Relaxed structures: Pt5Se6Te4

A uniaxial stress strained Pt5Se6Te4 along [11-20]. Positive strain is tensile. The atoms and the rest of the lattice relaxed, so that the only stress is the imposed one.

Pt5Se6Te4 (P3m1), relaxed in rVV10:
{"group": "P3m1", "cell": {"a": 3.962, "c": 25.886}, "sites": [["Pt", "1a", 0, 0, 0.1977], ["Pt", "1a", 0, 0, 0.4], ["Pt", "1a", 0, 0, 0.6015], ["Pt", "1a", 0, 0, 0.8031], ["Pt", "1a", 0, 0, 0.9946], ["Se", "1b", "1/3", "2/3", 0.65], ["Se", "1b", "1/3", "2/3", 0.8532], ["Se", "1c", "2/3", "1/3", 0.1475], ["Se", "1c", "2/3", "1/3", 0.3496], ["Se", "1c", "2/3", "1/3", 0.5527], ["Se", "1c", "2/3", "1/3", 0.9444], ["Te", "1b", "1/3", "2/3", 0.0493], ["Te", "1b", "1/3", "2/3", 0.2529], ["Te", "1b", "1/3", "2/3", 0.4554], ["Te", "1c", "2/3", "1/3", 0.7482]]}

Pt5Se6Te4 (P3m1), relaxed in HSE06+D3(BJ):
{"group": "P3m1", "cell": {"a": 3.843, "c": 24.07}, "sites": [["Pt", "1a", 0, 0, 0.197], ["Pt", "1a", 0, 0, 0.3994], ["Pt", "1a", 0, 0, 0.6016], ["Pt", "1a", 0, 0, 0.8032], ["Pt", "1a", 0, 0, 0.9948], ["Se", "1b", "1/3", "2/3", 0.6516], ["Se", "1b", "1/3", "2/3", 0.8548], ["Se", "1c", "2/3", "1/3", 0.1456], ["Se", "1c", "2/3", "1/3", 0.3479], ["Se", "1c", "2/3", "1/3", 0.5514], ["Se", "1c", "2/3", "1/3", 0.9432], ["Te", "1b", "1/3", "2/3", 0.0516], ["Te", "1b", "1/3", "2/3", 0.2545], ["Te", "1b", "1/3", "2/3", 0.4571], ["Te", "1c", "2/3", "1/3", 0.7464]]}

Pt5Se6Te4 (P3m1), +0.75% uniaxial strain along [11-20], relaxed in r2SCAN+D3(BJ):
{"group": "Cm", "cell": {"a": 6.698, "b": 3.905, "c": 25.333, "beta": 90.33}, "sites": [["Pt", "2a", 0.0001, 0, 0.8019], ["Pt", "2a", 0.0002, 0, 0.6001], ["Pt", "2a", 0.4997, 0.5, 0.0051], ["Pt", "2a", 0.4999, 0.5, 0.1974], ["Pt", "2a", 0.4999, 0.5, 0.3988], ["Se", "2a", 0.1667, 0.5, 0.055], ["Se", "2a", 0.1671, 0.5, 0.8519], ["Se", "2a", 0.1672, 0.5, 0.4473], ["Se", "2a", 0.1672, 0.5, 0.6502], ["Se", "2a", 0.3327, 0, 0.3505], ["Se", "2a", 0.3329, 0, 0.1475], ["Te", "2a", 0.1667, 0.5, 0.252], ["Te", "2a", 0.333, 0, 0.9506], ["Te", "2a", 0.3333, 0, 0.5448], ["Te", "2a", 0.3333, 0, 0.7469]]}

Pt5Se6Te4 (P3m1), +0.75% uniaxial strain along [11-20], relaxed in rVV10:
{"group": "Cm", "cell": {"a": 6.849, "b": 3.992, "c": 25.781, "beta": 90.31}, "sites": [["Pt", "2a", 0.0001, 0, 0.197], ["Pt", "2a", 0.0001, 0, 0.6], ["Pt", "2a", 0.0002, 0, 0.8023], ["Pt", "2a", 0.4995, 0.5, 0.0053], ["Pt", "2a", 0.5, 0.5, 0.3985], ["Se", "2a", 0.1665, 0.5, 0.0556], ["Se", "2a", 0.1671, 0.5, 0.8525], ["Se", "2a", 0.1672, 0.5, 0.6504], ["Se", "2a", 0.1673, 0.5, 0.4473], ["Se", "2a", 0.3327, 0, 0.35], ["Se", "2a", 0.333, 0, 0.1469], ["Te", "2a", 0.1668, 0.5, 0.2519], ["Te", "2a", 0.3328, 0, 0.9507], ["Te", "2a", 0.3332, 0, 0.5446], ["Te", "2a", 0.3333, 0, 0.747]]}

Pt5Se6Te4 (P3m1), +0.75% uniaxial strain along [11-20], relaxed in HSE06+D3(BJ):
{"group": "Cm", "cell": {"a": 6.641, "b": 3.872, "c": 23.99, "beta": 90.29}, "sites": [["Pt", "2a", 0.0001, 0, 0.8029], ["Pt", "2a", 0.0003, 0, 0.6004], ["Pt", "2a", 0.4997, 0.5, 0.0053], ["Pt", "2a", 0.4999, 0.5, 0.3984], ["Pt", "2a", 0.4999, 0.5, 0.197], ["Se", "2a", 0.1665, 0.5, 0.0568], ["Se", "2a", 0.1669, 0.5, 0.8543], ["Se", "2a", 0.1671, 0.5, 0.4486], ["Se", "2a", 0.1671, 0.5, 0.652], ["Se", "2a", 0.3328, 0, 0.3484], ["Se", "2a", 0.3331, 0, 0.1454], ["Te", "2a", 0.1666, 0.5, 0.2537], ["Te", "2a", 0.3332, 0, 0.9485], ["Te", "2a", 0.3334, 0, 0.7455], ["Te", "2a", 0.3334, 0, 0.5428]]}

Pt5Se6Te4 (P3m1), +1.5% uniaxial strain along [11-20], relaxed in r2SCAN+D3(BJ):
{"group": "Cm", "cell": {"a": 6.683, "b": 3.934, "c": 25.24, "beta": 90.64}, "sites": [["Pt", "2a", 0.0003, 0, 0.8019], ["Pt", "2a", 0.0004, 0, 0.6], ["Pt", "2a", 0.4994, 0.5, 0.005], ["Pt", "2a", 0.4999, 0.5, 0.3988], ["Pt", "2a", 0.4999, 0.5, 0.1975], ["Se", "2a", 0.1666, 0.5, 0.055], ["Se", "2a", 0.1675, 0.5, 0.8518], ["Se", "2a", 0.1678, 0.5, 0.4473], ["Se", "2a", 0.1678, 0.5, 0.6501], ["Se", "2a", 0.3321, 0, 0.3506], ["Se", "2a", 0.3326, 0, 0.1476], ["Te", "2a", 0.1668, 0.5, 0.2521], ["Te", "2a", 0.3326, 0, 0.9506], ["Te", "2a", 0.3332, 0, 0.5448], ["Te", "2a", 0.3333, 0, 0.7469]]}

Pt5Se6Te4 (P3m1), +1.5% uniaxial strain along [11-20], relaxed in rVV10:
{"group": "Cm", "cell": {"a": 6.834, "b": 4.022, "c": 25.694, "beta": 90.59}, "sites": [["Pt", "2a", 0, 0, 0.3985], ["Pt", "2a", 0, 0, 0.8023], ["Pt", "2a", 0.0001, 0, 0.6], ["Pt", "2a", 0.0002, 0, 0.1971], ["Pt", "2a", 0.4994, 0.5, 0.0053], ["Se", "2a", 0.1666, 0.5, 0.0555], ["Se", "2a", 0.1672, 0.5, 0.8525], ["Se", "2a", 0.1675, 0.5, 0.6503], ["Se", "2a", 0.1678, 0.5, 0.4473], ["Se", "2a", 0.3323, 0, 0.35], ["Se", "2a", 0.3329, 0, 0.1469], ["Te", "2a", 0.1671, 0.5, 0.2519], ["Te", "2a", 0.3326, 0, 0.9507], ["Te", "2a", 0.3331, 0, 0.5446], ["Te", "2a", 0.3331, 0, 0.747]]}

Pt5Se6Te4 (P3m1), +1.5% uniaxial strain along [11-20], relaxed in HSE06+D3(BJ):
{"group": "Cm", "cell": {"a": 6.625, "b": 3.901, "c": 23.919, "beta": 90.58}, "sites": [["Pt", "2a", 0.0002, 0, 0.8028], ["Pt", "2a", 0.0005, 0, 0.6004], ["Pt", "2a", 0.4995, 0.5, 0.0053], ["Pt", "2a", 0.4998, 0.5, 0.197], ["Pt", "2a", 0.4998, 0.5, 0.3985], ["Se", "2a", 0.1663, 0.5, 0.0568], ["Se", "2a", 0.1671, 0.5, 0.8542], ["Se", "2a", 0.1675, 0.5, 0.4486], ["Se", "2a", 0.1676, 0.5, 0.6518], ["Se", "2a", 0.3322, 0, 0.3485], ["Se", "2a", 0.3329, 0, 0.1455], ["Te", "2a", 0.1664, 0.5, 0.2538], ["Te", "2a", 0.3331, 0, 0.9486], ["Te", "2a", 0.3335, 0, 0.7455], ["Te", "2a", 0.3335, 0, 0.5428]]}

Pt5Se6Te4 (P3m1), +2.25% uniaxial strain along [11-20], relaxed in r2SCAN+D3(BJ):
{"group": "Cm", "cell": {"a": 6.668, "b": 3.963, "c": 25.153, "beta": 90.93}, "sites": [["Pt", "2a", 0.0004, 0, 0.8018], ["Pt", "2a", 0.0006, 0, 0.5999], ["Pt", "2a", 0.4991, 0.5, 0.005], ["Pt", "2a", 0.4998, 0.5, 0.3988], ["Pt", "2a", 0.4998, 0.5, 0.1976], ["Se", "2a", 0.1666, 0.5, 0.055], ["Se", "2a", 0.1679, 0.5, 0.8518], ["Se", "2a", 0.1683, 0.5, 0.4473], ["Se", "2a", 0.1683, 0.5, 0.65], ["Se", "2a", 0.3315, 0, 0.3506], ["Se", "2a", 0.3323, 0, 0.1477], ["Te", "2a", 0.1667, 0.5, 0.2522], ["Te", "2a", 0.3323, 0, 0.9506], ["Te", "2a", 0.3332, 0, 0.5447], ["Te", "2a", 0.3333, 0, 0.7468]]}

Pt5Se6Te4 (P3m1), +2.25% uniaxial strain along [11-20], relaxed in rVV10:
{"group": "Cm", "cell": {"a": 6.819, "b": 4.052, "c": 25.61, "beta": 90.87}, "sites": [["Pt", "2a", 0, 0, 0.3986], ["Pt", "2a", 0.0002, 0, 0.5999], ["Pt", "2a", 0.0004, 0, 0.1972], ["Pt", "2a", 0.499, 0.5, 0.0053], ["Pt", "2a", 0.5, 0.5, 0.8022], ["Se", "2a", 0.1666, 0.5, 0.0555], ["Se", "2a", 0.1675, 0.5, 0.8524], ["Se", "2a", 0.1679, 0.5, 0.6503], ["Se", "2a", 0.1684, 0.5, 0.4473], ["Se", "2a", 0.3318, 0, 0.3501], ["Se", "2a", 0.3328, 0, 0.147], ["Te", "2a", 0.1672, 0.5, 0.2519], ["Te", "2a", 0.3323, 0, 0.9507], ["Te", "2a", 0.333, 0, 0.747], ["Te", "2a", 0.333, 0, 0.5445]]}

Pt5Se6Te4 (P3m1), +2.25% uniaxial strain along [11-20], relaxed in HSE06+D3(BJ):
{"group": "Cm", "cell": {"a": 6.61, "b": 3.93, "c": 23.852, "beta": 90.86}, "sites": [["Pt", "2a", 0.0003, 0, 0.8028], ["Pt", "2a", 0.0006, 0, 0.6003], ["Pt", "2a", 0.4993, 0.5, 0.0052], ["Pt", "2a", 0.4997, 0.5, 0.1971], ["Pt", "2a", 0.4998, 0.5, 0.3985], ["Se", "2a", 0.1662, 0.5, 0.0567], ["Se", "2a", 0.1672, 0.5, 0.8541], ["Se", "2a", 0.168, 0.5, 0.4486], ["Se", "2a", 0.168, 0.5, 0.6517], ["Se", "2a", 0.3317, 0, 0.3486], ["Se", "2a", 0.3327, 0, 0.1456], ["Te", "2a", 0.1663, 0.5, 0.2538], ["Te", "2a", 0.333, 0, 0.9487], ["Te", "2a", 0.3336, 0, 0.7455], ["Te", "2a", 0.3336, 0, 0.5428]]}

Pt5Se6Te4 (P3m1), +2.25% uniaxial strain along [11-20], other dimensions held, relaxed in r2SCAN+D3(BJ):
{"group": "Cm", "cell": {"a": 6.713, "b": 3.963, "c": 25.44, "beta": 90.0}, "sites": [["Pt", "2a", 0.0002, 0, 0.4001], ["Pt", "2a", 0.0008, 0, 0.601], ["Pt", "2a", 0.0012, 0, 0.8022], ["Pt", "2a", 0.4984, 0.5, 0.995], ["Pt", "2a", 0.4989, 0.5, 0.1985], ["Se", "2a", 0.1636, 0.5, 0.9457], ["Se", "2a", 0.1642, 0.5, 0.1491], ["Se", "2a", 0.1659, 0.5, 0.3506], ["Se", "2a", 0.167, 0.5, 0.5532], ["Se", "2a", 0.3346, 0, 0.6486], ["Se", "2a", 0.3359, 0, 0.8516], ["Te", "2a", 0.1657, 0.5, 0.7485], ["Te", "2a", 0.334, 0, 0.0487], ["Te", "2a", 0.3343, 0, 0.2527], ["Te", "2a", 0.3353, 0, 0.4546]]}

Pt5Se6Te4 (P3m1), +2.25% uniaxial strain along [11-20], other dimensions held, relaxed in rVV10:
{"group": "Cm", "cell": {"a": 6.863, "b": 4.052, "c": 25.873, "beta": 90.0}, "sites": [["Pt", "2a", 0.0001, 0, 0.4001], ["Pt", "2a", 0.0013, 0, 0.6013], ["Pt", "2a", 0.0017, 0, 0.8027], ["Pt", "2a", 0.498, 0.5, 0.9947], ["Pt", "2a", 0.4984, 0.5, 0.198], ["Se", "2a", 0.1633, 0.5, 0.945], ["Se", "2a", 0.1639, 0.5, 0.1483], ["Se", "2a", 0.1658, 0.5, 0.3503], ["Se", "2a", 0.1676, 0.5, 0.5531], ["Se", "2a", 0.335, 0, 0.6493], ["Se", "2a", 0.3363, 0, 0.8524], ["Te", "2a", 0.1663, 0.5, 0.7486], ["Te", "2a", 0.3335, 0, 0.0487], ["Te", "2a", 0.3337, 0, 0.2525], ["Te", "2a", 0.3351, 0, 0.4548]]}

Pt5Se6Te4 (P3m1), +2.25% uniaxial strain along [11-20], other dimensions held, relaxed in HSE06+D3(BJ):
{"group": "Cm", "cell": {"a": 6.657, "b": 3.93, "c": 24.067, "beta": 90.0}, "sites": [["Pt", "2a", 0.0001, 0, 0.8027], ["Pt", "2a", 0.0003, 0, 0.6013], ["Pt", "2a", 0.0006, 0, 0.3997], ["Pt", "2a", 0.4988, 0.5, 0.995], ["Pt", "2a", 0.4997, 0.5, 0.1974], ["Se", "2a", 0.164, 0.5, 0.944], ["Se", "2a", 0.1651, 0.5, 0.1466], ["Se", "2a", 0.1664, 0.5, 0.3487], ["Se", "2a", 0.1669, 0.5, 0.5517], ["Se", "2a", 0.3338, 0, 0.6508], ["Se", "2a", 0.3348, 0, 0.8537], ["Te", "2a", 0.1648, 0.5, 0.7466], ["Te", "2a", 0.3344, 0, 0.051], ["Te", "2a", 0.335, 0, 0.2542], ["Te", "2a", 0.3354, 0, 0.4566]]}
